Relaxed structures: Bi2SSe2

Films of Bi2SSe2 were cut with (001) or (100) faces. Each has the bulk's composition, and bare surfaces. Indices refer to the conventional cell of the ordered crystal (Pnma). The in-plane lattice was held at the bulk's, and all atoms relaxed.

The (001) surface of Bi2SSe2 (Pnma), 11.2 Å film, relaxed in HSE06:
20
Lattice="12.0352 0 0 0 4.0765 0 0 0 23.1405" pbc="T T F"
Se 9.28 3.057 6.251
Se 0.555 1.019 7.069
Bi 6.214 3.057 7.284
S 4.684 1.019 7.929
Bi 10.06 1.019 7.95
Bi 1.683 3.057 8.829
S 7.486 3.057 9.485
Se 11.379 3.057 10.181
Se 2.561 1.019 10.795
Bi 6.274 1.019 11.004
Bi 0.257 1.019 12.136
Se 8.579 1.019 12.345
Se 5.362 3.057 12.959
S 1.469 3.057 13.655
Bi 7.7 3.057 14.311
Bi 4.043 1.019 15.191
S 10.701 1.019 15.211
Bi 0.196 3.057 15.857
Se 6.572 1.019 16.072
Se 3.262 3.057 16.889

The (001) surface of Bi2SSe2 (Pnma), 11.2 Å film, relaxed in PBEsol:
20
Lattice="11.4561 0 0 0 4.067 0 0 0 23.1405" pbc="T T F"
Se 8.794 3.05 6.34
Se 0.601 1.017 7.157
Bi 5.908 3.05 7.279
S 4.373 1.017 8.056
Bi 9.544 1.017 8.12
Bi 1.755 3.05 8.905
S 7.157 3.05 9.507
Se 10.792 3.05 10.206
Se 2.516 1.017 10.899
Bi 5.839 1.017 10.93
Bi 0.111 1.017 12.211
Se 8.244 1.017 12.242
Se 5.064 3.05 12.935
S 1.429 3.05 13.633
Bi 7.483 3.05 14.235
Bi 3.816 1.017 15.02
S 10.101 1.017 15.084
Bi 0.18 3.05 15.861
Se 6.329 1.017 15.983
Se 3.066 3.05 16.801

The (001) surface of Bi2SSe2 (Pnma), 11.2 Å film, relaxed in r2SCAN:
20
Lattice="11.948 0 0 0 4.0984 0 0 0 23.1405" pbc="T T F"
Se 9.206 3.074 6.239
Se 0.576 1.025 7.073
Bi 6.163 3.074 7.253
S 4.622 1.025 7.912
Bi 9.982 1.025 7.957
Bi 1.712 3.074 8.841
S 7.429 3.074 9.474
Se 11.288 3.074 10.183
Se 2.563 1.025 10.822
Bi 6.2 1.025 10.986
Bi 0.226 1.025 12.154
Se 8.537 1.025 12.319
Se 5.314 3.074 12.957
S 1.455 3.074 13.667
Bi 7.686 3.074 14.299
Bi 4.008 1.025 15.183
S 10.596 1.025 15.229
Bi 0.189 3.074 15.888
Se 6.55 1.025 16.068
Se 3.232 3.074 16.902

The (100) surface of Bi2SSe2 (Pnma), 11.5 Å film, relaxed in HSE06:
20
Lattice="4.0765 0 0 0 11.4394 0 0 0 23.8852" pbc="T T F"
Se 1.019 2.224 6.252
Bi 3.057 0.523 7.149
S 3.057 5.185 7.416
Se 1.019 9.821 8.309
Bi 1.019 3.951 8.541
Bi 3.057 7.6 9.27
Se 3.057 1.53 9.596
S 1.019 6.261 10.382
Bi 1.019 10.962 10.753
Se 3.057 9.14 11.575
Se 1.019 3.42 12.31
Bi 3.057 5.242 13.132
S 3.057 0.541 13.504
Se 1.019 7.25 14.289
Bi 1.019 1.88 14.615
Bi 3.057 9.671 15.344
Se 3.057 4.101 15.576
S 1.019 10.904 16.469
Bi 1.019 6.243 16.736
Se 3.057 7.944 17.633

The (100) surface of Bi2SSe2 (Pnma), 11.5 Å film, relaxed in PBEsol:
20
Lattice="4.067 0 0 0 11.2234 0 0 0 23.8852" pbc="T T F"
Se 1.017 2.202 6.398
Bi 3.05 0.495 7.289
S 3.05 5.091 7.591
Se 1.017 9.62 8.443
Bi 1.017 3.844 8.772
Bi 3.05 7.467 9.303
Se 3.05 1.527 9.756
S 1.017 6.158 10.522
Bi 1.017 10.788 10.946
Se 3.05 8.925 11.709
Se 1.017 3.314 12.176
Bi 3.05 5.176 12.94
S 3.05 0.547 13.363
Se 1.017 7.139 14.129
Bi 1.017 1.856 14.582
Bi 3.05 9.455 15.113
Se 3.05 4.008 15.443
S 1.017 10.703 16.294
Bi 1.017 6.107 16.596
Se 3.05 7.813 17.488

The (100) surface of Bi2SSe2 (Pnma), 11.5 Å film, relaxed in r2SCAN:
20
Lattice="4.0984 0 0 0 11.4528 0 0 0 23.8852" pbc="T T F"
Se 1.025 2.23 6.261
Bi 3.074 0.525 7.152
S 3.074 5.195 7.435
Se 1.025 9.823 8.319
Bi 1.025 3.962 8.583
Bi 3.074 7.613 9.26
Se 3.074 1.529 9.619
S 1.025 6.272 10.398
Bi 1.025 10.976 10.785
Se 3.074 9.139 11.6
Se 1.025 3.413 12.285
Bi 3.074 5.249 13.1
S 3.074 0.546 13.487
Se 1.025 7.255 14.266
Bi 1.025 1.887 14.626
Bi 3.074 9.688 15.302
Se 3.074 4.097 15.566
S 1.025 10.921 16.45
Bi 1.025 6.251 16.733
Se 3.074 7.957 17.624
